Pt3PdIn2 (P4/mmm)

This crystal was derived from Pt3AgZn2 (P4/mmm) by replacing Zn by In, then replacing Ag by Pd.

Method
PBEsol: plane-wave DFT (VASP), gave the structure
MN12-SX: hybrid DFT (VASP), at the PBEsol geometry
PET-MAD-S 1.6: machine-learned potential, relaxed for itself

Computing times, on virtual CPUs of a shared Intel Xeon server
Method | k-points | One run
PBEsol (VASP) | 13×13×4 | 98 s on 1 CPU
mBEEF (VASP) | 13×13×4 | 4.3 min on 2 CPUs
MN12-SX (VASP) | 10×10×4 | 33 min on 16 CPUs
PET-MAD-S 1.6 | n/a | under 1 s on 1 CPU
One run is the wall time to compute the 6-atom cell from scratch, at fixed geometry with those k-points, plus any analysis of its bands, orbitals and charges, which differs between methods. MN12-SX (VASP) takes its exact exchange from every second k-point along each axis.

A machine-learned potential finds that this structure, once disturbed, distorts and gains at least 66 meV per atom. Relaxed with PBEsol (GPAW) in place of PBEsol (VASP), this cell has proportions that differ by 2%, so its geometry is uncertain. MN12-SX tends to make a metal's bands too wide and its moments too large, so a GGA is often nearer to measurement. MN12-SX is a screened hybrid meta-GGA of the Minnesota family, fitted to molecules and solids. The density of states is a broadened average over interpolated bands, and can be 20% or more from the value at the Fermi level itself.

Properties
Formation energy (eV/atom): PBEsol gives −0.280, PET-MAD-S 1.6 gives −0.346
Volume per atom (Å³): PBEsol gives 16.42, PET-MAD-S 1.6 gives 16.73
Density of states at E_F (states/eV per atom): PBEsol gives 0.54, MN12-SX gives 0.34
Highest phonon at Γ (cm⁻¹): PBEsol gives 184, PET-MAD-S 1.6 gives 171

It has no band gap in PBEsol, and the states at the Fermi level are mainly Pt d and Pd d. It has none in MN12-SX either. r2SCAN in the program VASP has no result, as it relaxes the crystal to another structure.

Stability
At 0 K, PBEsol finds no imaginary vibration at the zone centre, though PBEsol in the program GPAW finds it unstable against strain.

Structure
The crystal is tetragonal (P4/mmm). Its primitive cell in extended XYZ format, in Å:
6
Lattice="2.9789 0 0 0 2.9789 0 0 0 11.1042" pbc="T T T"
In 1.489 1.489 1.957
In 1.489 1.489 9.147
Pd 1.489 1.489 5.552
Pt 0 0 0
Pt 0 0 3.753
Pt 0 0 7.351